Relaxed structures: Na3Mn2BiO6

Biaxial strain was applied to Na3Mn2BiO6 in the (001) plane. Positive strain is tensile. The atoms and the rest of the lattice relaxed, so that the only stress is the imposed one.

Na3Mn2BiO6 (C2), spin-polarized, relaxed in r2SCAN (VASP):
{"group": "C2", "cell": {"a": 5.798, "b": 9.325, "c": 5.83, "beta": 111.77}, "sites": [["Bi", "2b", 0, 0.5, 0.5], ["Mn", "2b", 0, 0.1646, 0.5], ["Mn", "2b", 0, 0.8355, 0.5], ["Na", "2a", 0, 0.3308, 0], ["Na", "2a", 0, 0.6692, 0], ["Na", "2a", 0, 0.9999, 0], ["O", "4c", 0.193, 0, 0.6996], ["O", "4c", 0.2191, 0.6942, 0.7147], ["O", "4c", 0.2192, 0.3058, 0.7147]]}

Na3Mn2BiO6 (C2), +0.75% biaxial strain in the (001) plane, spin-polarized, relaxed in r2SCAN (VASP):
{"group": "C2/m", "cell": {"a": 5.84, "b": 9.399, "c": 5.816, "beta": 112.04}, "sites": [["Bi", "2d", 0, 0.5, 0.5], ["Mn", "4h", 0, 0.1646, 0.5], ["Na", "2a", 0, 0, 0], ["Na", "4g", 0, 0.3303, 0], ["O", "4i", 0.1936, 0, 0.6987], ["O", "8j", 0.2178, 0.3057, 0.7141]]}

Na3Mn2BiO6 (C2), +0.75% biaxial strain in the (001) plane, spin-polarized, relaxed in PBEsol (VASP):
{"group": "C2/m", "cell": {"a": 5.851, "b": 9.351, "c": 5.833, "beta": 112.07}, "sites": [["Bi", "2d", 0, 0.5, 0.5], ["Mn", "4h", 0, 0.1641, 0.5], ["Na", "2a", 0, 0, 0], ["Na", "4g", 0, 0.3297, 0], ["O", "4i", 0.1926, 0, 0.6949], ["O", "8j", 0.2128, 0.3043, 0.7129]]}

Na3Mn2BiO6 (C2), +1.5% biaxial strain in the (001) plane, spin-polarized, relaxed in r2SCAN (VASP):
{"group": "C2/m", "cell": {"a": 5.883, "b": 9.469, "c": 5.803, "beta": 112.33}, "sites": [["Bi", "2d", 0, 0.5, 0.5], ["Mn", "4h", 0, 0.1647, 0.5], ["Na", "2a", 0, 0, 0], ["Na", "4g", 0, 0.3301, 0], ["O", "4i", 0.1942, 0, 0.6978], ["O", "8j", 0.2165, 0.3056, 0.7137]]}

Na3Mn2BiO6 (C2), +1.5% biaxial strain in the (001) plane, spin-polarized, relaxed in PBEsol (VASP):
{"group": "C2/m", "cell": {"a": 5.895, "b": 9.421, "c": 5.821, "beta": 112.36}, "sites": [["Bi", "2d", 0, 0.5, 0.5], ["Mn", "4h", 0, 0.1642, 0.5], ["Na", "2a", 0, 0, 0], ["Na", "4g", 0, 0.3292, 0], ["O", "4i", 0.1932, 0, 0.6936], ["O", "8j", 0.2114, 0.3041, 0.7124]]}

Na3Mn2BiO6 (C2), +2.25% biaxial strain in the (001) plane, spin-polarized, relaxed in r2SCAN (VASP):
{"group": "C2/m", "cell": {"a": 5.926, "b": 9.539, "c": 5.791, "beta": 112.62}, "sites": [["Bi", "2d", 0, 0.5, 0.5], ["Mn", "4h", 0, 0.1648, 0.5], ["Na", "2a", 0, 0, 0], ["Na", "4g", 0, 0.3297, 0], ["O", "4i", 0.1948, 0, 0.6968], ["O", "8j", 0.2152, 0.3054, 0.7133]]}

Na3Mn2BiO6 (C2), +2.25% biaxial strain in the (001) plane, spin-polarized, relaxed in PBEsol (VASP):
{"group": "C2/m", "cell": {"a": 5.938, "b": 9.491, "c": 5.807, "beta": 112.62}, "sites": [["Bi", "2d", 0, 0.5, 0.5], ["Mn", "4h", 0, 0.1643, 0.5], ["Na", "2a", 0, 0, 0], ["Na", "4g", 0, 0.3286, 0], ["O", "4i", 0.1937, 0, 0.6925], ["O", "8j", 0.2099, 0.3039, 0.712]]}

Na3Mn2BiO6 (C2), +2.25% biaxial strain in the (001) plane, other dimensions held, spin-polarized, relaxed in r2SCAN (VASP):
{"group": "C2", "cell": {"a": 5.926, "b": 9.539, "c": 5.848, "beta": 112.22}, "sites": [["Bi", "2b", 0, 0.5, 0.5], ["Mn", "2b", 0, 0.1647, 0.5], ["Mn", "2b", 0, 0.8353, 0.5], ["Na", "2a", 0, 0.328, 0], ["Na", "2a", 0, 0.672, 0], ["Na", "2a", 0, 0.9999, 0], ["O", "4c", 0.1931, 0, 0.6949], ["O", "4c", 0.2134, 0.3052, 0.7123], ["O", "4c", 0.2134, 0.6948, 0.7123]]}

Na3Mn2BiO6 (C2), +2.25% biaxial strain in the (001) plane, other dimensions held, spin-polarized, relaxed in PBEsol (VASP):
{"group": "C2/m", "cell": {"a": 5.938, "b": 9.491, "c": 5.864, "beta": 112.21}, "sites": [["Bi", "2d", 0, 0.5, 0.5], ["Mn", "4h", 0, 0.1642, 0.5], ["Na", "2a", 0, 0, 0], ["Na", "4g", 0, 0.3273, 0], ["O", "4i", 0.192, 0, 0.6905], ["O", "8j", 0.2079, 0.3036, 0.7111]]}
